Relaxed structures from a DFT study of 3C-SiC (F-43m) with Sn on 0.926% of the Si sites (4.5×10²⁰ cm⁻³); periodic array of neutral dopants, at the undoped r2SCAN lattice

They can include metastable forms, forms that only their symmetry keeps from distorting, and reference structures, such as a clean host or a free molecule. Many lattices were held, and may come from another functional.

A doped cell (108 C, 107 Si and 1 Sn atoms), relaxed in r2SCAN on the undoped crystal's lattice:
216
Lattice="13.07 0 0 0 13.07 0 0 0 13.07" pbc="T T T"
Sn 0 0 0
Si 4.358 0 0
Si 8.712 0 0
Si 2.212 2.212 0.011
Si 6.535 2.18 0
Si 0 4.358 0
Si 4.369 4.369 0.001
Si 8.701 4.369 -0.001
Si 2.18 6.535 0
Si 6.535 6.535 0
Si 10.89 6.535 0
Si 0 8.712 0
Si 4.369 8.701 -0.001
Si 8.701 8.701 0.001
Si 6.535 10.89 0
Si 10.858 10.858 0.011
C 5.446 1.09 1.09
C 9.802 1.09 1.09
C 3.294 3.294 1.094
C 7.622 3.27 1.09
C 11.98 3.268 1.09
C 1.09 5.446 1.09
C 9.8 5.448 1.09
C 5.452 5.452 1.091
C 3.27 7.622 1.09
C 7.618 7.618 1.091
C 11.98 7.624 1.09
C 1.09 9.802 1.09
C 5.448 9.8 1.09
C 9.777 9.777 1.094
C 3.268 11.98 1.09
C 7.624 11.98 1.09
C 1.207 1.207 1.207
C 11.863 11.863 1.207
Si 2.212 0.011 2.212
Si 6.535 0 2.18
Si 0.011 2.212 2.212
Si 4.365 2.184 2.184
Si 8.711 2.18 2.18
Si 2.184 4.365 2.184
Si 6.536 4.359 2.181
Si 10.89 4.359 2.18
Si 0 6.535 2.18
Si 4.359 6.536 2.181
Si 8.711 6.534 2.181
Si 2.18 8.711 2.18
Si 6.534 8.711 2.181
Si 10.886 8.705 2.184
Si 4.359 10.89 2.18
Si 8.705 10.886 2.184
Si 13.059 10.858 2.212
Si 10.858 13.059 2.212
C 3.294 1.094 3.294
C 7.622 1.09 3.27
C 11.98 1.09 3.268
C 1.094 3.294 3.294
C 5.45 3.272 3.272
C 9.801 3.269 3.269
C 3.272 5.45 3.272
C 7.624 5.446 3.269
C 11.98 5.448 3.27
C 1.09 7.622 3.27
C 5.446 7.624 3.269
C 9.799 7.62 3.272
C 3.269 9.801 3.269
C 7.62 9.799 3.272
C 11.976 9.777 3.294
C 1.09 11.98 3.268
C 5.448 11.98 3.27
C 9.777 11.976 3.294
Si 0 0 4.358
Si 4.369 0.001 4.369
Si 8.701 -0.001 4.369
Si 2.184 2.184 4.365
Si 6.536 2.181 4.359
Si 10.89 2.18 4.359
Si 0.001 4.369 4.369
Si 4.359 4.359 4.359
Si 8.712 4.358 4.358
Si 2.181 6.536 4.359
Si 6.535 6.535 4.358
Si 10.889 6.534 4.359
Si -0.001 8.701 4.369
Si 4.358 8.712 4.358
Si 8.711 8.711 4.359
Si 2.18 10.89 4.359
Si 6.534 10.889 4.359
Si 10.886 10.886 4.365
C 1.09 1.09 5.446
C 9.8 1.09 5.448
C 3.272 3.272 5.45
C 7.624 3.269 5.446
C 11.98 3.27 5.448
C 5.447 5.447 5.447
C 9.801 5.446 5.446
C 3.269 7.624 5.446
C 7.623 7.623 5.447
C 1.09 9.8 5.448
C 5.446 9.801 5.446
C 9.799 9.799 5.45
C 3.27 11.98 5.448
C 11.98 11.98 5.446
C 5.452 1.091 5.452
C 1.091 5.452 5.452
C 11.979 7.618 5.452
C 7.618 11.979 5.452
Si 2.18 0 6.535
Si 6.535 0 6.535
Si 10.89 0 6.535
Si 0 2.18 6.535
Si 4.359 2.181 6.536
Si 8.711 2.181 6.534
Si 2.181 4.359 6.536
Si 6.535 4.358 6.535
Si 10.889 4.359 6.534
Si 0 6.535 6.535
Si 4.358 6.535 6.535
Si 8.712 6.535 6.535
Si 2.181 8.711 6.534
Si 6.535 8.712 6.535
Si 10.889 8.711 6.536
Si 0 10.89 6.535
Si 4.359 10.889 6.534
Si 8.711 10.889 6.536
C 3.27 1.09 7.622
C 7.618 1.091 7.618
C 11.98 1.09 7.624
C 1.09 3.27 7.622
C 5.446 3.269 7.624
C 9.799 3.272 7.62
C 3.269 5.446 7.624
C 7.623 5.447 7.623
C 11.979 5.452 7.618
C 1.091 7.618 7.618
C 5.447 7.623 7.623
C 9.801 7.624 7.624
C 3.272 9.799 7.62
C 7.624 9.801 7.624
C 11.98 9.8 7.622
C 1.09 11.98 7.624
C 5.452 11.979 7.618
C 9.8 11.98 7.622
Si 0 0 8.712
Si 4.369 -0.001 8.701
Si 8.701 0.001 8.701
Si 2.18 2.18 8.711
Si 6.534 2.181 8.711
Si 10.886 2.184 8.705
Si -0.001 4.369 8.701
Si 4.358 4.358 8.712
Si 8.711 4.359 8.711
Si 2.181 6.534 8.711
Si 6.535 6.535 8.712
Si 10.889 6.536 8.711
Si 0.001 8.701 8.701
Si 4.359 8.711 8.711
Si 8.712 8.712 8.712
Si 2.184 10.886 8.705
Si 6.536 10.889 8.711
Si 10.89 10.89 8.711
C 1.09 1.09 9.802
C 5.448 1.09 9.8
C 9.777 1.094 9.777
C 3.269 3.269 9.801
C 7.62 3.272 9.799
C 11.976 3.294 9.777
C 1.09 5.448 9.8
C 5.446 5.446 9.801
C 9.799 5.45 9.799
C 3.272 7.62 9.799
C 7.624 7.624 9.801
C 11.98 7.622 9.8
C 1.094 9.777 9.777
C 5.45 9.799 9.799
C 9.801 9.801 9.801
C 3.294 11.976 9.777
C 7.622 11.98 9.8
C 11.98 11.98 9.802
Si 6.535 0 10.89
Si 10.858 0.011 10.858
Si 4.359 2.18 10.89
Si 8.705 2.184 10.886
Si 13.059 2.212 10.858
Si 2.18 4.359 10.89
Si 6.534 4.359 10.889
Si 10.886 4.365 10.886
Si 0 6.535 10.89
Si 4.359 6.534 10.889
Si 8.711 6.536 10.889
Si 2.184 8.705 10.886
Si 6.536 8.711 10.889
Si 10.89 8.711 10.89
Si 0.011 10.858 10.858
Si 4.365 10.886 10.886
Si 8.711 10.89 10.89
Si 2.212 13.059 10.858
C 11.863 1.207 11.863
C 1.207 11.863 11.863
C 3.268 1.09 11.98
C 7.624 1.09 11.98
C 1.09 3.268 11.98
C 5.448 3.27 11.98
C 9.777 3.294 11.976
C 3.27 5.448 11.98
C 11.98 5.446 11.98
C 7.618 5.452 11.979
C 1.09 7.624 11.98
C 5.452 7.618 11.979
C 9.8 7.622 11.98
C 3.294 9.777 11.976
C 7.622 9.8 11.98
C 11.98 9.802 11.98
C 5.446 11.98 11.98
C 9.802 11.98 11.98
Si 10.858 2.212 13.059
Si 2.212 10.858 13.059
